Computed properties of AgPbSi (P63/mmc)

This crystal was derived from LiPbGe (P63mc; itself made from LiGaGe by substitution) by replacing Ge by Si, then replacing Li by In, then replacing In by Ag.

Our DFT code relaxed the cell in r2SCAN, with our DFT code's soft PAW datasets, plane waves to 500 eV, Gaussian smearing of 0.1 eV. A copy was also relaxed with PBEsol (GPAW) and the machine-learned potential PET-MAD-S 1.6.

Computing times, on virtual CPUs of a shared Intel Xeon (Granite Rapids) server
Method | k-points | One run
r2SCAN (our DFT code) | 8×8×6 | 53 s on 1 CPU
r2SCAN (VASP) | 8×8×6 | not given
PBEsol (GPAW) | 8×8×6 | not given
PET-MAD-S 1.6 | n/a | under 1 s on 1 CPU
One run is the wall time to compute the 6-atom cell from scratch, at fixed geometry with those k-points, plus any analysis of its bands, orbitals and charges, which differs between methods.

A machine-learned potential finds that this structure, once disturbed, distorts and gains at least 248 meV per atom. The density of states is a broadened average over interpolated bands, and can be 20% or more from the value at the Fermi level itself.

Method | Formation energy (eV/atom) | Volume per atom (Å³) | Density of states at E_F (states/eV per atom)
r2SCAN | 0.524 | 21.76 | 0.36
PBEsol | 0.442 | 20.90 | 0.37
PET-MAD-S 1.6 | 0.537 | 21.91 | n/a

It has no band gap in r2SCAN. With 11×11×8 k-points in place of 8×8×6, r2SCAN gives a density of states at E_F of 0.39 states/eV per atom.

At 0 K, PET-MAD-S 1.6 finds it unstable, with imaginary vibration at the zone centre (down to 30i cm⁻¹). In r2SCAN it is unstable against its elements.

The crystal is hexagonal (P63/mmc). Its primitive cell in extended XYZ format, in Å:
6
Lattice="5.0812 0 0 -2.5406 4.4005 0 0 0 5.8393" pbc="T T T"
Ag 0 0 4.379
Ag 0 0 1.46
Si 0 2.934 2.92
Si 2.541 1.467 0
Pb 2.541 1.467 2.92
Pb 0 2.934 0